Relaxed structures: WMo2Se2Te4

In WMo2Se2Te4, one Te atom in 28 (site 2 of 4) was replaced by P or S. All runs used one cell of 63 atoms, in which the atoms and the lattice relaxed.

WMo2Se2Te4 (P3m1), relaxed in rVV10:
{"group": "P3m1", "cell": {"a": 3.507, "c": 21.45}, "sites": [["Mo", "1a", 0, 0, 0.6541], ["Mo", "1c", "2/3", "1/3", 0.3177], ["Se", "1c", "2/3", "1/3", 0.0759], ["Se", "1c", "2/3", "1/3", 0.9226], ["Te", "1a", 0, 0, 0.231], ["Te", "1a", 0, 0, 0.4044], ["Te", "1c", "2/3", "1/3", 0.5674], ["Te", "1c", "2/3", "1/3", 0.7408], ["W", "1a", 0, 0, 0.9992]]}

P substituting for Te (site 2 of 4) in WMo2Se2Te4 (P3m1), 1 in 28, spin-polarized, relaxed in r2SCAN+rVV10:
{"group": "P3", "cell": {"a": 9.117, "c": 21.45}, "sites": [["Mo", "1a", 0, 0, 0.6521], ["Mo", "1b", "1/3", "2/3", 0.3156], ["Mo", "3d", 0.0464, 0.8133, 0.317], ["Mo", "3d", 0.1428, 0.4287, 0.6522], ["Mo", "3d", 0.4287, 0.2857, 0.6522], ["Mo", "3d", 0.4771, 0.0954, 0.316], ["P", "1a", 0, 0, 0.2539], ["Se", "1b", "1/3", "2/3", 0.0766], ["Se", "1b", "1/3", "2/3", 0.926], ["Se", "3d", 0.0474, 0.8104, 0.0767], ["Se", "3d", 0.0477, 0.8092, 0.9258], ["Se", "3d", 0.4761, 0.0952, 0.0766], ["Se", "3d", 0.4762, 0.0952, 0.926], ["Te", "1a", 0, 0, 0.4056], ["Te", "1b", "1/3", "2/3", 0.5668], ["Te", "1b", "1/3", "2/3", 0.7376], ["Te", "3d", 0.0476, 0.8096, 0.7375], ["Te", "3d", 0.0477, 0.8093, 0.5668], ["Te", "3d", 0.1416, 0.4248, 0.2311], ["Te", "3d", 0.1426, 0.4296, 0.4014], ["Te", "3d", 0.4248, 0.2828, 0.231], ["Te", "3d", 0.4291, 0.2852, 0.4018], ["Te", "3d", 0.4762, 0.0953, 0.5668], ["Te", "3d", 0.4762, 0.0953, 0.7376], ["W", "1a", 0, 0, 0.0008], ["W", "3d", 0.1429, 0.4283, 0.0013], ["W", "3d", 0.4283, 0.2856, 0.0013]]}

P substituting for Te (site 2 of 4) in WMo2Se2Te4 (P3m1), 1 in 28, spin-polarized, relaxed in rVV10:
{"group": "P3", "cell": {"a": 9.265, "c": 21.403}, "sites": [["Mo", "1a", 0, 0, 0.3463], ["Mo", "1b", "1/3", "2/3", 0.6847], ["Mo", "3d", 0.0461, 0.232, 0.6832], ["Mo", "3d", 0.1428, 0.714, 0.3461], ["Mo", "3d", 0.4287, 0.143, 0.3461], ["Mo", "3d", 0.4769, 0.3816, 0.6842], ["P", "1a", 0, 0, 0.7477], ["Se", "1b", "1/3", "2/3", 0.077], ["Se", "1b", "1/3", "2/3", 0.9233], ["Se", "3d", 0.0474, 0.2369, 0.9232], ["Se", "3d", 0.0477, 0.2384, 0.0772], ["Se", "3d", 0.4762, 0.381, 0.9234], ["Se", "3d", 0.4762, 0.381, 0.077], ["Te", "1a", 0, 0, 0.5925], ["Te", "1b", "1/3", "2/3", 0.2591], ["Te", "1b", "1/3", "2/3", 0.4332], ["Te", "3d", 0.0476, 0.238, 0.2592], ["Te", "3d", 0.0477, 0.2384, 0.4331], ["Te", "3d", 0.1416, 0.7172, 0.7707], ["Te", "3d", 0.1427, 0.7133, 0.5972], ["Te", "3d", 0.4247, 0.1419, 0.7707], ["Te", "3d", 0.429, 0.1438, 0.5969], ["Te", "3d", 0.4762, 0.381, 0.4332], ["Te", "3d", 0.4762, 0.381, 0.2591], ["W", "1a", 0, 0, 0.0006], ["W", "3d", 0.143, 0.7147, 0.0001], ["W", "3d", 0.4282, 0.1427, 0.0002]]}

S substituting for Te (site 2 of 4) in WMo2Se2Te4 (P3m1), 1 in 28, relaxed in r2SCAN+rVV10:
{"group": "P3", "cell": {"a": 9.105, "c": 21.489}, "sites": [["Mo", "1a", 0, 0, 0.6523], ["Mo", "1b", "1/3", "2/3", 0.3159], ["Mo", "3d", 0.0452, 0.8163, 0.3175], ["Mo", "3d", 0.1428, 0.4287, 0.6524], ["Mo", "3d", 0.4287, 0.2857, 0.6524], ["Mo", "3d", 0.4763, 0.0944, 0.3165], ["S", "1a", 0, 0, 0.2501], ["Se", "1b", "1/3", "2/3", 0.0762], ["Se", "1b", "1/3", "2/3", 0.9257], ["Se", "3d", 0.0474, 0.8102, 0.0762], ["Se", "3d", 0.0476, 0.8093, 0.9255], ["Se", "3d", 0.4762, 0.0952, 0.0762], ["Se", "3d", 0.4762, 0.0952, 0.9257], ["Te", "1a", 0, 0, 0.4072], ["Te", "1b", "1/3", "2/3", 0.5671], ["Te", "1b", "1/3", "2/3", 0.7377], ["Te", "3d", 0.0476, 0.8096, 0.7376], ["Te", "3d", 0.0477, 0.8093, 0.5671], ["Te", "3d", 0.1423, 0.4236, 0.2316], ["Te", "3d", 0.1435, 0.4285, 0.4014], ["Te", "3d", 0.424, 0.2827, 0.2317], ["Te", "3d", 0.428, 0.2849, 0.4017], ["Te", "3d", 0.4762, 0.0952, 0.567], ["Te", "3d", 0.4762, 0.0953, 0.7377], ["W", "1a", 0, 0, 0.0005], ["W", "3d", 0.1429, 0.4284, 0.0009], ["W", "3d", 0.4284, 0.2856, 0.0009]]}

S substituting for Te (site 2 of 4) in WMo2Se2Te4 (P3m1), 1 in 28, relaxed in rVV10:
{"group": "P3", "cell": {"a": 9.253, "c": 21.438}, "sites": [["Mo", "1a", 0, 0, 0.3462], ["Mo", "1c", "2/3", "1/3", 0.6844], ["Mo", "3d", 0.0944, 0.4763, 0.6837], ["Mo", "3d", 0.143, 0.7142, 0.3461], ["Mo", "3d", 0.2285, 0.1834, 0.6827], ["Mo", "3d", 0.4288, 0.1428, 0.346], ["S", "1a", 0, 0, 0.751], ["Se", "1c", "2/3", "1/3", 0.0772], ["Se", "1c", "2/3", "1/3", 0.9237], ["Se", "3d", 0.0952, 0.4762, 0.9237], ["Se", "3d", 0.0952, 0.4762, 0.0773], ["Se", "3d", 0.2371, 0.1897, 0.9236], ["Se", "3d", 0.2383, 0.1907, 0.0775], ["Te", "1a", 0, 0, 0.5912], ["Te", "1c", "2/3", "1/3", 0.2591], ["Te", "1c", "2/3", "1/3", 0.433], ["Te", "3d", 0.0953, 0.4762, 0.4331], ["Te", "3d", 0.0953, 0.4762, 0.2591], ["Te", "3d", 0.1413, 0.7174, 0.7701], ["Te", "3d", 0.1431, 0.7151, 0.597], ["Te", "3d", 0.2381, 0.1904, 0.2592], ["Te", "3d", 0.2385, 0.1908, 0.4329], ["Te", "3d", 0.4234, 0.1423, 0.7702], ["Te", "3d", 0.4284, 0.1436, 0.5972], ["W", "1a", 0, 0, 0.0009], ["W", "3d", 0.1427, 0.7144, 0.0005], ["W", "3d", 0.4283, 0.1429, 0.0005]]}
